Tetragonal ScPd4ZnGa2 from first principles

This crystal was derived from ScPd4ZnGa2 (P4/mmm) by rearranging the Sc and Ga atoms into a pattern of space group I-4m2.

How was it computed?
Structure relaxed by r2SCAN in the program VASP. Relaxed separately: the machine-learned potential PET-MAD-S 1.6.

Computing times, on virtual CPUs of a shared Intel Xeon server
Method | k-points | One run
r2SCAN (VASP) | 5×5×5 | not given
r2SCAN (GPAW) | 5×5×5 | 43 min on 8 CPUs
PET-MAD-S 1.6 | n/a | under 1 s on 1 CPU
One run is the wall time to compute the 16-atom cell from scratch, at fixed geometry with those k-points, plus any analysis of its bands, orbitals and charges, which differs between methods.

The density of states is a broadened average over interpolated bands, and can be 20% or more from the value at the Fermi level itself.

Where are the atoms?
Tetragonal, I-4m2 (No. 119), with a = 6.230 Å, c = 12.461 Å
Ga 4e (0, 0, 0.2365), 2b (0, 0, 1/2), 2d (1/2, 0, 1/4)
Zn 4f (0, 1/2, 0.0117)
Sc 2a (0, 0, 0), 2c (0, 1/2, 1/4)
Pd 16j (0.269, 0.251, 0.1257)

What does the calculation predict?
Property | Method and value
Formation energy (eV/atom) | r2SCAN gives −0.737, PET-MAD-S 1.6 gives −0.721
Volume per atom (Å³) | r2SCAN gives 15.11, PET-MAD-S 1.6 gives 15.07
Density of states within 0.4 eV of E_F (states/eV per atom) | r2SCAN gives 0.32

It has no band gap in r2SCAN.

What is known of its stability?
At 0 K, PET-MAD-S 1.6 finds it unstable against strain.